Relaxed structures: SnSiO4

Biaxial strain was applied to SnSiO4 in the (001) plane. Positive strain is tensile. Indices refer to the conventional cell of the ordered crystal (C2221). On the tetragonal axes of the simpler crystal in which Si and Sn aren't told apart, (001) is of the type {001}. The atoms and the rest of the lattice relaxed, so that the only stress is the imposed one.

SnSiO4 (C2221), -2% biaxial strain in the (001) plane, relaxed in PBEsol (GPAW):
{"group": "C222_1", "cell": {"a": 7.047, "b": 7.069, "c": 7.519}, "sites": [["O", "8c", 0.0363, 0.1902, 0.4742], ["O", "8c", 0.2098, 0.4865, 0.1862], ["Si", "4a", 0.1683, 0, 0.5], ["Sn", "4b", 0, 0.321, 0.25]]}
